Relaxed structures: CdO

In CdO, one O atom in 16 was replaced by N or F. All runs used one cell of 32 atoms, in which the atoms and the lattice relaxed.

N substituting for O in CdO (P42/mnm), 1 in 16, spin-polarized, relaxed in PBE (Quantum ESPRESSO):
{"group": "Imm2", "cell": {"a": 8.815, "b": 14.787, "c": 8.728}, "sites": [["Cd", "4c", 0.1872, 0, 0.0047], ["Cd", "4c", 0.1882, 0.5, 0.9879], ["Cd", "4d", 0, 0.123, 0.6882], ["Cd", "4d", 0, 0.126, 0.3157], ["Cd", "4d", 0, 0.3729, 0.689], ["Cd", "4d", 0, 0.3763, 0.3114], ["Cd", "8e", 0.1866, 0.2498, 0.0004], ["N", "2b", 0, 0.5, 0.8158], ["O", "2a", 0, 0, 0.1818], ["O", "2a", 0, 0, 0.8275], ["O", "2b", 0, 0.5, 0.1695], ["O", "4d", 0, 0.2477, 0.8232], ["O", "4d", 0, 0.2502, 0.1783], ["O", "8e", 0.1767, 0.375, 0.4994], ["O", "8e", 0.1778, 0.1254, 0.5024]]}

F substituting for O in CdO (P42/mnm), 1 in 16, relaxed in PBE (Quantum ESPRESSO):
{"group": "Imm2", "cell": {"a": 8.845, "b": 14.739, "c": 8.856}, "sites": [["Cd", "4c", 0.1835, 0.5, 0.0002], ["Cd", "4c", 0.1968, 0, 0.9804], ["Cd", "4d", 0, 0.1259, 0.6875], ["Cd", "4d", 0, 0.1351, 0.325], ["Cd", "4d", 0, 0.3746, 0.3144], ["Cd", "4d", 0, 0.3753, 0.6861], ["Cd", "8e", 0.1852, 0.2508, 0.9985], ["F", "2a", 0, 0, 0.1823], ["O", "2a", 0, 0, 0.8268], ["O", "2b", 0, 0.5, 0.1796], ["O", "2b", 0, 0.5, 0.8228], ["O", "4d", 0, 0.2501, 0.1752], ["O", "4d", 0, 0.2504, 0.8229], ["O", "8e", 0.1771, 0.124, 0.5021], ["O", "8e", 0.1776, 0.3742, 0.5006]]}
